Relaxed structures: HgO

The amount of Be in HgO was varied, by putting it in place of one Hg atom in cells of 24 and 12 atoms. In each cell the atoms and the lattice relaxed.

HgO (P3221), relaxed in LDA (Quantum ESPRESSO):
{"group": "P3_221", "cell": {"a": 3.53, "c": 8.643}, "sites": [["Hg", "3b", 0, 0.7566, "5/6"], ["O", "3a", 0, 0.4629, "1/3"]]}

Be substituting for Hg in HgO (P3221), 8.33% Be, relaxed in r2SCAN+rVV10 (our DFT code):
24
Lattice="3.6258 -5.9363 0.1622 3.6258 5.9363 -0.1622 0 -0.2226 8.6194" pbc="T T T"
Hg 4.965 2.349 0.142
O 3.782 -3.087 1.254
O 2.109 -0.037 1.437
O 5.783 -0.037 1.437
O 3.782 3.012 1.619
Hg 4.965 -2.424 2.731
Hg 3.362 0.669 2.872
Hg 3.268 -5.407 3.227
Hg 1.285 -2.045 3.234
O 6.087 -1.797 4.279
O 4.628 1.356 4.303
O 2.344 -1.205 4.788
O 4.273 -4.995 4.914
Hg 2.521 2.59 5.47
Be 1.317 -0.148 5.746
Hg 4.779 -0.148 5.746
Hg 2.521 -2.887 6.022
O 4.273 4.698 6.579
O 2.344 0.908 6.704
O 4.628 -1.652 7.189
O 6.087 1.5 7.214
Hg 1.285 1.749 8.258
Hg 3.268 5.111 8.265
Hg 3.362 -0.966 8.621

Be substituting for Hg in HgO (P3221), 8.33% Be, relaxed in rVV10 (our DFT code):
24
Lattice="3.7124 -6.0667 0.1585 3.7124 6.0667 -0.1585 0 -0.2179 8.7763" pbc="T T T"
Hg 5.093 2.388 0.151
O 3.884 -3.143 1.274
O 2.169 -0.036 1.463
O 5.947 -0.036 1.463
O 3.884 3.07 1.651
Hg 5.093 -2.461 2.774
Hg 3.449 0.695 2.922
Hg 3.358 -5.514 3.288
Hg 1.313 -2.073 3.283
O 6.225 -1.826 4.362
O 4.737 1.395 4.385
O 2.376 -1.204 4.879
O 4.368 -5.1 5.019
Hg 2.577 2.644 5.572
Be 1.329 -0.145 5.851
Hg 4.891 -0.145 5.851
Hg 2.577 -2.934 6.13
O 4.368 4.809 6.683
O 2.376 0.914 6.823
O 4.737 -1.686 7.317
O 6.225 1.535 7.34
Hg 1.313 1.783 8.419
Hg 3.358 5.223 8.413
Hg 3.449 -0.986 8.78

Be substituting for Hg in HgO (P3221), 16.7% Be, relaxed in r2SCAN+rVV10 (our DFT code):
12
Lattice="1.7932 -3.0012 -0.0706 1.7932 3.0012 0.0706 0 0.3694 17.0154" pbc="T T T"
Hg 1.361 2.108 0.158
O 1.929 -0.225 1.579
Hg 3.149 0.438 3.068
O 0.811 1.049 4.546
Be 0.896 0.123 5.672
O 0.811 -0.803 6.798
Hg 3.149 -0.192 8.275
O 1.929 0.472 9.765
Hg 1.361 -1.861 11.185
O 2.628 -1.25 12.665
Hg 0.866 0.308 14.179
O 2.628 1.866 15.694

Be substituting for Hg in HgO (P3221), 16.7% Be, relaxed in rVV10 (our DFT code):
12
Lattice="1.8337 -3.0966 -0.0987 1.8337 3.0966 0.0987 0 0.5358 17.2031" pbc="T T T"
Hg 1.384 2.125 0.181
O 1.969 -0.267 1.597
Hg 3.215 0.436 3.106
O 0.852 1.08 4.583
Be 0.903 0.179 5.734
O 0.852 -0.723 6.886
Hg 3.215 -0.079 8.363
O 1.969 0.624 9.872
Hg 1.384 -1.768 11.288
O 2.682 -1.145 12.794
Hg 0.899 0.446 14.336
O 2.682 2.038 15.878
